Relaxed structures: NiAgCu2

Biaxial strain was applied to NiAgCu2 in the (001) plane. Positive strain is tensile. Indices refer to the conventional cell of the ordered crystal (P2). The atoms and the rest of the lattice relaxed, so that the only stress is the imposed one.

NiAgCu2 (P2), +1.5% biaxial strain in the (001) plane, relaxed in PBEsol:
{"group": "P2", "cell": {"a": 4.433, "b": 5.36, "c": 4.519, "beta": 109.02}, "sites": [["Ag", "1b", 0, 0.2488, 0.5], ["Ag", "1b", 0, 0.7499, 0.5], ["Cu", "1a", 0, 0.5038, 0], ["Cu", "1a", 0, 0.9973, 0], ["Cu", "1c", 0.5, 0.2472, 0], ["Cu", "1d", 0.5, 0.5022, 0.5], ["Ni", "1c", 0.5, 0.7559, 0], ["Ni", "1d", 0.5, 0.9949, 0.5]]}

NiAgCu2 (P2), +3% biaxial strain in the (001) plane, relaxed in PBEsol:
{"group": "P2", "cell": {"a": 4.396, "b": 5.439, "c": 4.586, "beta": 109.51}, "sites": [["Ag", "1b", 0, 0.2486, 0.5], ["Ag", "1b", 0, 0.7499, 0.5], ["Cu", "1a", 0, 0.5047, 0], ["Cu", "1a", 0, 0.9968, 0], ["Cu", "1c", 0.5, 0.2464, 0], ["Cu", "1d", 0.5, 0.5025, 0.5], ["Ni", "1c", 0.5, 0.7565, 0], ["Ni", "1d", 0.5, 0.9946, 0.5]]}

NiAgCu2 (P2), +4.5% biaxial strain in the (001) plane, relaxed in PBEsol:
{"group": "P2", "cell": {"a": 4.357, "b": 5.518, "c": 4.653, "beta": 110.01}, "sites": [["Ag", "1b", 0, 0.2484, 0.5], ["Ag", "1b", 0, 0.7499, 0.5], ["Cu", "1a", 0, 0.5057, 0], ["Cu", "1a", 0, 0.9961, 0], ["Cu", "1c", 0.5, 0.2456, 0], ["Cu", "1d", 0.5, 0.5026, 0.5], ["Ni", "1c", 0.5, 0.7573, 0], ["Ni", "1d", 0.5, 0.9943, 0.5]]}

NiAgCu2 (P2), +4.5% biaxial strain in the (001) plane, other dimensions held, relaxed in PBEsol:
{"group": "P2", "cell": {"a": 4.491, "b": 5.518, "c": 4.653, "beta": 109.31}, "sites": [["Ag", "1b", 0, 0.2485, 0.5], ["Ag", "1b", 0, 0.75, 0.5], ["Cu", "1a", 0, 0.5059, 0], ["Cu", "1a", 0, 0.9958, 0], ["Cu", "1c", 0.5, 0.2446, 0], ["Cu", "1d", 0.5, 0.5035, 0.5], ["Ni", "1c", 0.5, 0.7586, 0], ["Ni", "1d", 0.5, 0.9932, 0.5]]}
